Relaxed structures: GaNbO4

In GaNbO4, one Ga atom in 4 was replaced by Mg, Zn or Ge. All runs used one cell of 24 atoms, in which the atoms and the lattice relaxed.

Mg substituting for Ga in GaNbO4 (I-4), 1 in 4, spin-polarized, relaxed in PBEsol (VASP):
{"group": "I-42m", "cell": {"a": 8.502, "c": 17.013}, "sites": [["Ga", "2b", 0, 0, 0.5], ["Ga", "4d", 0, 0.5, 0.25], ["Mg", "2a", 0, 0, 0], ["Nb", "8i", 0.2458, 0.2458, 0.373], ["O", "8i", 0.1228, 0.1228, 0.4376], ["O", "8i", 0.1308, 0.1308, 0.9337], ["O", "16j", 0.1208, 0.3726, 0.3112]]}

Zn substituting for Ga in GaNbO4 (I-4), 1 in 4, spin-polarized, relaxed in PBEsol (VASP):
{"group": "I-4", "cell": {"a": 8.481, "c": 16.949}, "sites": [["Ga", "2b", 0, 0, 0.5], ["Ga", "2c", 0, 0.5, 0.25], ["Ga", "2d", 0, 0.5, 0.75], ["Nb", "8g", 0.2477, 0.7522, 0.6261], ["O", "8g", 0.1224, 0.6262, 0.6885], ["O", "8g", 0.1227, 0.3742, 0.3115], ["O", "8g", 0.1231, 0.1234, 0.4375], ["O", "8g", 0.1287, 0.1291, 0.9351], ["Zn", "2a", 0, 0, 0]]}

Ge substituting for Ga in GaNbO4 (I-4), 1 in 4, spin-polarized, relaxed in PBEsol (VASP):
{"group": "I-4", "cell": {"a": 8.463, "c": 16.961}, "sites": [["Ga", "2b", 0, 0, 0.5], ["Ga", "2c", 0, 0.5, 0.25], ["Ga", "2d", 0, 0.5, 0.75], ["Ge", "2a", 0, 0, 0], ["Nb", "8g", 0.2458, 0.7537, 0.6268], ["O", "8g", 0.1148, 0.634, 0.6887], ["O", "8g", 0.1187, 0.1283, 0.4377], ["O", "8g", 0.1204, 0.1336, 0.9352], ["O", "8g", 0.123, 0.6261, 0.1883]]}
